Monoclinic Zr3NbMo2N6 from first principles

The starting structure is that of MoN (P6_3/mmc), with 1/2 of the Mo replaced by Zr and 1/6 of the Mo replaced by Nb in one ordered arrangement.

How was it computed?
The geometry is from r2SCAN (VASP, 520 eV cutoff) under symmetry constraints. Values from PBEsol (VASP) and the machine-learned potential PET-MAD-S 1.6 follow a separate relaxation.

Computing times, on virtual CPUs of a shared Intel Xeon server
Method | k-points | One run
r2SCAN (VASP) | 10×5×10 | not given
r2SCAN (GPAW) | 10×5×10 | 50 min on 8 CPUs
PBEsol (VASP) | 10×5×10 | not given
r2SCAN+rVV10 (VASP) | 10×5×10 | not given
PET-MAD-S 1.6 | n/a | under 1 s on 1 CPU
One run is the wall time to compute the 12-atom cell from scratch, at fixed geometry with those k-points, plus any analysis of its bands, orbitals and charges, which differs between methods.

The density of states is a broadened average over interpolated bands, and can be 20% or more from the value at the Fermi level itself.

Where are the atoms?
Monoclinic, Cm (No. 8), with a = 15.546 Å, b = 3.106 Å, c = 5.713 Å, β = 90.4°
N 2a (0.4470, 0, 0.234), 2a (0.5530, 0, 0.760), 2a (0.7804, 0, 0.261), 2a (0.8848, 0, 0.772), 2a (0.1158, 0, 0.237), 2a (0.2194, 0, 0.739)
Zr 2a (0.0035, 0, 0.000), 2a (0.3484, 0, 0.507), 2a (0.6533, 0, 0.493)
Nb 2a (0.3164, 0, 0.008)
Mo 2a (0.9993, 0, 0.499), 2a (0.6787, 0, 0.990)

What does the calculation predict?
Property | r2SCAN | PBEsol | PET-MAD-S 1.6
Formation energy (eV/atom) | −1.227 | −1.215 | −1.220
Volume per atom (Å³) | 11.49 | 11.19 | 11.47
Bulk modulus (GPa) | n/a | n/a | 253
Density of states within 0.4 eV of E_F (states/eV per atom) | 0.23 | 0.32 | n/a

It has no band gap in r2SCAN, and the states at the Fermi level are mainly Mo d and Zr d.

What is known of its stability?
At 0 K, PET-MAD-S 1.6 finds it unstable, with imaginary vibration in a supercell of 24 atoms (down to 102i cm⁻¹).